Relaxed structures: Ba2CuO3

A uniaxial stress strained Ba2CuO3 along [001]. Positive strain is tensile. The atoms and the rest of the lattice relaxed, so that the only stress is the imposed one.

Ba2CuO3 (Immm), relaxed in HSE03:
{"group": "Immm", "cell": {"a": 3.78, "b": 4.138, "c": 13.049}, "sites": [["Ba", "4i", 0, 0, 0.3546], ["Cu", "2a", 0, 0, 0], ["O", "2d", 0, 0.5, 0], ["O", "4i", 0, 0, 0.1469]]}

Ba2CuO3 (Immm), -1% uniaxial strain along [001], relaxed in r2SCAN:
{"group": "Immm", "cell": {"a": 3.815, "b": 4.128, "c": 12.922}, "sites": [["Ba", "4i", 0, 0, 0.3545], ["Cu", "2a", 0, 0, 0], ["O", "2d", 0, 0.5, 0], ["O", "4i", 0, 0, 0.1474]]}

Ba2CuO3 (Immm), -1% uniaxial strain along [001], relaxed in PBEsol:
{"group": "Immm", "cell": {"a": 3.78, "b": 4.098, "c": 12.774}, "sites": [["Ba", "4i", 0, 0, 0.3543], ["Cu", "2a", 0, 0, 0], ["O", "2d", 0, 0.5, 0], ["O", "4i", 0, 0, 0.1483]]}

Ba2CuO3 (Immm), -1% uniaxial strain along [001], relaxed in r2SCAN+rVV10:
{"group": "Immm", "cell": {"a": 3.794, "b": 4.108, "c": 12.868}, "sites": [["Ba", "4i", 0, 0, 0.3543], ["Cu", "2a", 0, 0, 0], ["O", "2d", 0, 0.5, 0], ["O", "4i", 0, 0, 0.1477]]}

Ba2CuO3 (Immm), -1% uniaxial strain along [001], relaxed in HSE06:
{"group": "Immm", "cell": {"a": 3.791, "b": 4.149, "c": 12.915}, "sites": [["Ba", "4i", 0, 0, 0.3544], ["Cu", "2a", 0, 0, 0], ["O", "2d", 0, 0.5, 0], ["O", "4i", 0, 0, 0.1476]]}

Ba2CuO3 (Immm), -0.5% uniaxial strain along [001], relaxed in r2SCAN:
{"group": "Immm", "cell": {"a": 3.808, "b": 4.122, "c": 12.987}, "sites": [["Ba", "4i", 0, 0, 0.3546], ["Cu", "2a", 0, 0, 0], ["O", "2d", 0, 0.5, 0], ["O", "4i", 0, 0, 0.147]]}

Ba2CuO3 (Immm), -0.5% uniaxial strain along [001], relaxed in PBEsol:
{"group": "Immm", "cell": {"a": 3.773, "b": 4.093, "c": 12.839}, "sites": [["Ba", "4i", 0, 0, 0.3544], ["Cu", "2a", 0, 0, 0], ["O", "2d", 0, 0.5, 0], ["O", "4i", 0, 0, 0.148]]}

Ba2CuO3 (Immm), -0.5% uniaxial strain along [001], relaxed in r2SCAN+rVV10:
{"group": "Immm", "cell": {"a": 3.786, "b": 4.103, "c": 12.933}, "sites": [["Ba", "4i", 0, 0, 0.3543], ["Cu", "2a", 0, 0, 0], ["O", "2d", 0, 0.5, 0], ["O", "4i", 0, 0, 0.1473]]}

Ba2CuO3 (Immm), -0.5% uniaxial strain along [001], relaxed in HSE06:
{"group": "Immm", "cell": {"a": 3.785, "b": 4.142, "c": 12.98}, "sites": [["Ba", "4i", 0, 0, 0.3545], ["Cu", "2a", 0, 0, 0], ["O", "2d", 0, 0.5, 0], ["O", "4i", 0, 0, 0.1472]]}

Ba2CuO3 (Immm), +0.5% uniaxial strain along [001], relaxed in r2SCAN:
{"group": "Immm", "cell": {"a": 3.794, "b": 4.111, "c": 13.118}, "sites": [["Ba", "4i", 0, 0, 0.3548], ["Cu", "2a", 0, 0, 0], ["O", "2d", 0, 0.5, 0], ["O", "4i", 0, 0, 0.1463]]}

Ba2CuO3 (Immm), +0.5% uniaxial strain along [001], relaxed in PBEsol:
{"group": "Immm", "cell": {"a": 3.758, "b": 4.082, "c": 12.968}, "sites": [["Ba", "4i", 0, 0, 0.3546], ["Cu", "2a", 0, 0, 0], ["O", "2d", 0, 0.5, 0], ["O", "4i", 0, 0, 0.1472]]}

Ba2CuO3 (Immm), +0.5% uniaxial strain along [001], relaxed in r2SCAN+rVV10:
{"group": "Immm", "cell": {"a": 3.773, "b": 4.093, "c": 13.063}, "sites": [["Ba", "4i", 0, 0, 0.3545], ["Cu", "2a", 0, 0, 0], ["O", "2d", 0, 0.5, 0], ["O", "4i", 0, 0, 0.1466]]}

Ba2CuO3 (Immm), +0.5% uniaxial strain along [001], relaxed in HSE06:
{"group": "Immm", "cell": {"a": 3.772, "b": 4.129, "c": 13.11}, "sites": [["Ba", "4i", 0, 0, 0.3548], ["Cu", "2a", 0, 0, 0], ["O", "2d", 0, 0.5, 0], ["O", "4i", 0, 0, 0.1465]]}

Ba2CuO3 (Immm), +1% uniaxial strain along [001], relaxed in r2SCAN:
{"group": "Immm", "cell": {"a": 3.788, "b": 4.105, "c": 13.183}, "sites": [["Ba", "4i", 0, 0, 0.3549], ["Cu", "2a", 0, 0, 0], ["O", "2d", 0, 0.5, 0], ["O", "4i", 0, 0, 0.1459]]}

Ba2CuO3 (Immm), +1% uniaxial strain along [001], relaxed in PBEsol:
{"group": "Immm", "cell": {"a": 3.752, "b": 4.077, "c": 13.032}, "sites": [["Ba", "4i", 0, 0, 0.3547], ["Cu", "2a", 0, 0, 0], ["O", "2d", 0, 0.5, 0], ["O", "4i", 0, 0, 0.1468]]}

Ba2CuO3 (Immm), +1% uniaxial strain along [001], relaxed in r2SCAN+rVV10:
{"group": "Immm", "cell": {"a": 3.766, "b": 4.088, "c": 13.128}, "sites": [["Ba", "4i", 0, 0, 0.3546], ["Cu", "2a", 0, 0, 0], ["O", "2d", 0, 0.5, 0], ["O", "4i", 0, 0, 0.1462]]}

Ba2CuO3 (Immm), +1% uniaxial strain along [001], relaxed in HSE06:
{"group": "Immm", "cell": {"a": 3.766, "b": 4.122, "c": 13.176}, "sites": [["Ba", "4i", 0, 0, 0.355], ["Cu", "2a", 0, 0, 0], ["O", "2d", 0, 0.5, 0], ["O", "4i", 0, 0, 0.1461]]}

Ba2CuO3 (Immm), +1% uniaxial strain along [001], relaxed in HSE03:
{"group": "Immm", "cell": {"a": 3.768, "b": 4.125, "c": 13.179}, "sites": [["Ba", "4i", 0, 0, 0.355], ["Cu", "2a", 0, 0, 0], ["O", "2d", 0, 0.5, 0], ["O", "4i", 0, 0, 0.1461]]}

Ba2CuO3 (Immm), +1% uniaxial strain along [001], other dimensions held, relaxed in r2SCAN:
{"group": "Immm", "cell": {"a": 3.801, "b": 4.116, "c": 13.183}, "sites": [["Ba", "4i", 0, 0, 0.355], ["Cu", "2a", 0, 0, 0], ["O", "2d", 0, 0.5, 0], ["O", "4i", 0, 0, 0.1459]]}

Ba2CuO3 (Immm), +1% uniaxial strain along [001], other dimensions held, relaxed in PBEsol:
{"group": "Immm", "cell": {"a": 3.765, "b": 4.087, "c": 13.032}, "sites": [["Ba", "4i", 0, 0, 0.3548], ["Cu", "2a", 0, 0, 0], ["O", "2d", 0, 0.5, 0], ["O", "4i", 0, 0, 0.1468]]}

Ba2CuO3 (Immm), +1% uniaxial strain along [001], other dimensions held, relaxed in r2SCAN+rVV10:
{"group": "Immm", "cell": {"a": 3.779, "b": 4.099, "c": 13.128}, "sites": [["Ba", "4i", 0, 0, 0.3547], ["Cu", "2a", 0, 0, 0], ["O", "2d", 0, 0.5, 0], ["O", "4i", 0, 0, 0.1462]]}

Ba2CuO3 (Immm), +1% uniaxial strain along [001], other dimensions held, relaxed in HSE06:
{"group": "Immm", "cell": {"a": 3.778, "b": 4.135, "c": 13.176}, "sites": [["Ba", "4i", 0, 0, 0.3551], ["Cu", "2a", 0, 0, 0], ["O", "2d", 0, 0.5, 0], ["O", "4i", 0, 0, 0.146]]}
